Relaxed structures: Sr2Mn3As2O2

In Sr2Mn3As2O2, one As atom in 8 was replaced by P or Sb. All runs used one cell of 36 atoms, in which the atoms and the lattice relaxed.

Sr2Mn3As2O2 (C2/m), spin-polarized, relaxed in r2SCAN:
{"group": "C2/m", "cell": {"a": 5.831, "b": 5.831, "c": 9.973, "beta": 106.99}, "sites": [["As", "4i", 0.1666, 0, 0.333], ["Mn", "2a", 0, 0, 0], ["Mn", "4h", 0, 0.2501, 0.5], ["O", "4e", 0.25, 0.25, 0], ["Sr", "4i", 0.0868, 0.5, 0.1737]]}

Sr2Mn3As2O2 (C2/m), spin-polarized, relaxed in PBEsol:
{"group": "C2/m", "cell": {"a": 5.513, "b": 5.513, "c": 9.619, "beta": 106.65}, "sites": [["As", "4i", 0.1751, 0, 0.3505], ["Mn", "2a", 0, 0, 0], ["Mn", "4h", 0, 0.2501, 0.5], ["O", "4e", 0.25, 0.25, 0], ["Sr", "4i", 0.0921, 0.5, 0.1842]]}

Sr2Mn3As2O2 (C2/m), spin-polarized, relaxed in HSE06:
{"group": "C2/m", "cell": {"a": 5.926, "b": 5.927, "c": 10.048, "beta": 107.13}, "sites": [["As", "4i", 0.1662, 0, 0.3321], ["Mn", "2a", 0, 0, 0], ["Mn", "4h", 0, 0.2501, 0.5], ["O", "4e", 0.25, 0.25, 0], ["Sr", "4i", 0.0841, 0.5, 0.1683]]}

P substituting for As in Sr2Mn3As2O2 (C2/m), 1 in 8, spin-polarized, relaxed in r2SCAN:
36
Lattice="0.0013 -8.2336 0.0003 8.2336 -0.0013 -0.0003 -2.0584 -2.0584 9.5203" pbc="T T T"
Mn 4.115 -8.234 0.006
O 4.118 -6.175 0.006
O 8.221 -6.172 0
Mn 0.001 -4.12 0.006
O 2.06 -4.116 0.006
O 6.169 -4.118 0.007
O 4.117 -2.066 0.007
O 8.231 -2.067 0.008
O 2.063 -0.014 0
O 6.168 -0.004 0.008
Mn 0.001 -8.234 0.084
Sr 2.083 -6.152 1.675
Sr 6.151 -6.153 1.66
Sr 2.082 -2.084 1.66
Sr 6.148 -2.087 1.659
As 0.004 -8.231 3.083
As 4.129 -8.238 3.188
As -0.003 -4.106 3.188
P 4.115 -4.12 3.278
Mn 6.233 -8.212 4.739
Mn 6.158 -4.126 4.73
Mn 4.109 -2.076 4.73
Mn 0.023 -2.002 4.739
Mn 2.021 -8.186 4.756
Mn 0.049 -6.214 4.756
Mn 4.065 -6.164 4.752
Mn 2.071 -4.17 4.752
As 6.167 -6.162 6.325
As 2.073 -2.068 6.325
As 6.173 -2.062 6.304
As 2.066 -6.169 6.426
Sr -0.014 -8.249 7.851
Sr 4.132 -8.249 7.867
Sr -0.014 -4.103 7.867
Sr 4.131 -4.104 7.869
Mn 2.054 -6.181 9.447

P substituting for As in Sr2Mn3As2O2 (C2/m), 1 in 8, spin-polarized, relaxed in PBEsol:
36
Lattice="0 -7.7841 0.0003 7.7841 0 -0.0003 -1.9463 -1.9463 9.1866" pbc="T T T"
O 1.947 -7.785 0.015
Mn 3.892 -7.784 0.014
O 5.837 -7.784 0.016
O -0.001 -5.837 0.015
Mn 0 -3.892 0.014
O 0 -1.947 0.016
Mn 0 -7.784 0.051
Sr 1.972 -5.812 1.708
Sr 5.812 -5.812 1.708
Sr 1.972 -1.972 1.708
Sr 5.812 -1.972 1.709
As 0.001 -7.783 3.191
As 3.891 -7.783 3.219
As 0.001 -3.893 3.219
P 3.891 -3.893 3.341
Mn 1.941 -7.783 4.584
Mn 5.844 -7.783 4.578
Mn 0.001 -5.843 4.584
Mn 3.891 -5.809 4.569
Mn 1.975 -3.893 4.569
Mn 5.808 -3.893 4.563
Mn 3.891 -1.976 4.563
Mn 0.001 -1.94 4.578
As 5.836 -5.836 5.95
As 1.948 -1.948 5.95
As 5.836 -1.948 5.944
As 1.948 -5.836 5.958
Sr -0.008 -7.792 7.493
Sr 3.899 -7.792 7.491
Sr -0.008 -3.885 7.491
Sr 3.899 -3.885 7.496
O 1.946 -7.78 9.176
O 0.004 -5.838 9.176
Mn 1.945 -5.839 9.153
O 3.887 -5.838 9.179
O 1.946 -3.897 9.179

Sb substituting for As in Sr2Mn3As2O2 (C2/m), 1 in 8, spin-polarized, relaxed in r2SCAN:
36
Lattice="-0.0008 -8.2693 -0.0005 8.2693 0.0008 0.0005 -2.0669 -2.0669 9.6106" pbc="T T T"
Mn 4.125 -8.266 0.008
Mn 4.124 -4.131 0.029
Mn 8.259 -4.13 0.008
Sr 2.018 -6.238 1.649
Sr 6.226 -6.236 1.632
Sr 2.019 -2.029 1.632
Sr 6.231 -2.024 1.648
As 4.127 -8.269 3.153
As -0.014 -4.129 3.153
Sb 4.127 -4.129 3.218
As -0.012 -8.268 3.293
Mn 2.105 -8.269 4.821
Mn 6.146 -8.27 4.834
Mn -0.013 -6.15 4.821
Mn -0.014 -2.109 4.834
Mn 4.128 -6.311 4.889
Mn 1.945 -4.127 4.889
Mn 6.302 -4.126 4.902
Mn 4.129 -1.953 4.902
As 2.046 -6.209 6.421
As 6.203 -6.209 6.431
As 2.046 -2.052 6.431
As 6.204 -2.052 6.456
Sr 4.113 -8.251 7.927
Sr 0.005 -4.143 7.927
Sr 0.003 -8.253 7.959
Sr 4.109 -4.146 7.951
Mn 6.192 -2.063 9.519
O 2.057 -8.274 9.607
O 6.191 -8.272 9.601
O -0.018 -6.199 9.607
O 4.133 -6.194 9.597
O 2.062 -4.123 9.597
O 6.192 -4.123 9.596
O -0.017 -2.064 9.601
O 4.133 -2.064 9.596

Sb substituting for As in Sr2Mn3As2O2 (C2/m), 1 in 8, spin-polarized, relaxed in PBEsol:
36
Lattice="-0.0001 -7.8298 -0.0003 7.8298 0.0001 0.0003 -1.9572 -1.9572 9.2794" pbc="T T T"
O 3.905 -5.876 0.021
O 1.942 -3.912 0.021
O 5.869 -3.91 0.012
O 3.908 -1.948 0.012
Mn 3.906 -3.912 0.064
Sr 1.901 -5.916 1.685
Sr 5.911 -5.918 1.685
Sr 1.899 -1.906 1.685
Sr 5.91 -1.907 1.676
Sb 3.909 -3.909 3.191
As -0.011 -7.828 3.31
As 3.908 -7.83 3.252
As -0.012 -3.91 3.252
Mn 1.96 -7.829 4.661
Mn 5.851 -7.829 4.665
Mn -0.011 -5.857 4.661
Mn 3.907 -5.947 4.702
Mn 1.871 -3.911 4.702
Mn 5.94 -3.909 4.715
Mn -0.012 -1.966 4.665
Mn 3.908 -1.877 4.715
As 1.94 -5.877 6.047
As 5.87 -5.878 6.057
As 1.94 -1.948 6.057
As 5.871 -1.947 6.069
Sr 0.005 -7.812 7.579
Sr 3.892 -7.812 7.587
Sr 0.006 -3.926 7.587
Sr 3.892 -3.926 7.564
O 5.862 -3.908 9.247
O 3.91 -1.955 9.247
Mn 5.864 -1.954 9.19
O 5.863 -7.83 9.254
Mn 5.863 -5.869 9.262
O -0.012 -1.954 9.254
Mn 1.948 -1.954 9.262

Sb substituting for As in Sr2Mn3As2O2 (C2/m), 1 in 8, spin-polarized, relaxed in HSE06:
36
Lattice="0 -8.4072 -0.0003 8.4072 0 0.0003 -2.1014 -2.1014 9.6827" pbc="T T T"
O 2.087 -8.398 0.005
O 8.403 -6.306 0.005
Mn 4.193 -4.201 0.021
Sr 2.062 -6.332 1.612
Sr 6.326 -6.337 1.611
Sr 2.057 -2.068 1.611
Sr 6.326 -2.067 1.606
As -0.014 -8.407 3.235
As 4.197 -8.407 3.248
As -0.013 -4.197 3.248
Sb 4.196 -4.197 3.162
Mn 2.083 -8.406 4.848
Mn -0.012 -6.311 4.848
Mn 6.305 -8.406 4.861
Mn 4.195 -6.36 4.919
Mn 2.034 -4.199 4.919
Mn 6.352 -4.198 4.929
Mn -0.012 -2.089 4.861
Mn 4.196 -2.042 4.929
As 2.075 -6.319 6.48
As 6.312 -6.318 6.49
As 2.076 -2.082 6.49
As 6.311 -2.083 6.504
Sr 0.005 -8.389 8.061
Sr 4.182 -8.391 8.065
Sr 0.003 -4.212 8.065
Sr 4.182 -4.212 8.055
Mn 6.298 -2.096 9.626
O 2.093 -8.415 9.672
O -0.021 -6.301 9.672
O 4.205 -6.303 9.659
Mn 6.296 -6.303 9.663
O 2.091 -4.189 9.659
O 6.291 -4.196 9.678
Mn 2.091 -2.098 9.663
O 4.198 -2.103 9.678
